Relaxed structures: Sn3Sb2Se6

Films of Sn3Sb2Se6 were cut with (10-10) or (10-11) faces. Each has the bulk's composition, and bare surfaces. Indices refer to the conventional cell of the ordered crystal (P-31m). The in-plane lattice was held at the bulk's, and all atoms relaxed.

The (10-10) surface of Sn3Sb2Se6 (P-31m), 12.1 Å film, relaxed in PBEsol (VASP):
22
Lattice="6.9693 0 0 0 7.2857 0 0 0 23.1853" pbc="T T F"
Sn 0 3.643 6.65
Sb 0 0 6.653
Se 4.764 1.751 6.68
Se 2.205 5.534 6.68
Sn 3.485 0 8.291
Se 1.119 1.736 8.38
Se 5.85 5.549 8.38
Sb 0 0 10.638
Sn 0 3.643 10.632
Se 4.668 1.755 10.743
Se 2.302 5.531 10.743
Se 1.183 1.755 12.442
Se 5.786 5.531 12.442
Sb 3.485 0 12.547
Sn 3.485 3.643 12.553
Se 4.604 1.736 14.806
Se 2.365 5.549 14.806
Sn 0 0 14.895
Sb 3.485 0 16.533
Se 1.279 1.751 16.505
Sn 3.485 3.643 16.536
Se 5.69 5.534 16.505

The (10-10) surface of Sn3Sb2Se6 (P-31m), 12.1 Å film, relaxed in r2SCAN (VASP):
22
Lattice="7.0785 0 0 0 7.3462 0 0 0 23.1853" pbc="T T F"
Sb 0 0 6.519
Se 4.84 1.734 6.541
Sn 0 3.673 6.497
Se 2.239 5.612 6.541
Sn 3.539 0 8.13
Se 1.116 1.752 8.206
Se 5.963 5.594 8.206
Sb 0 0 10.645
Sn 0 3.673 10.592
Se 4.769 1.764 10.809
Se 2.31 5.582 10.809
Se 1.229 1.764 12.376
Se 5.849 5.582 12.376
Sb 3.539 0 12.54
Sn 3.539 3.673 12.593
Se 4.655 1.752 14.979
Se 2.424 5.594 14.979
Sn 0 0 15.055
Se 1.3 1.734 16.644
Se 5.778 5.612 16.644
Sb 3.539 0 16.666
Sn 3.539 3.673 16.688

The (10-11) surface of Sn3Sb2Se6 (P-31m), 9.3 Å film, relaxed in PBEsol (VASP):
22
Lattice="10.0822 -0.0086 0 -2.4031 6.5419 0 0 0 21.5147" pbc="T T F"
Se -1.649 5.94 6.888
Sb 5.815 5.479 6.956
Se 2.269 5.362 7.256
Sn 0.076 3.833 7.776
Se 8.043 1.306 7.995
Sn 5.192 1.566 8.309
Se 2.308 2.06 8.94
Se 5.832 4.211 9.232
Sn 0.18 0.119 9.481
Sb 2.831 4.612 9.791
Se 0.143 4.913 10.483
Se 5.632 0.92 11.031
Sb 2.943 1.221 11.724
Sn 5.594 5.714 12.034
Se -0.058 1.622 12.283
Se 3.467 3.773 12.574
Sn 0.582 4.268 13.206
Se 7.813 4.519 13.52
Sn 5.698 2.001 13.738
Se 3.505 0.471 14.259
Sb -0.041 0.355 14.558
Se 5.02 6.435 14.626
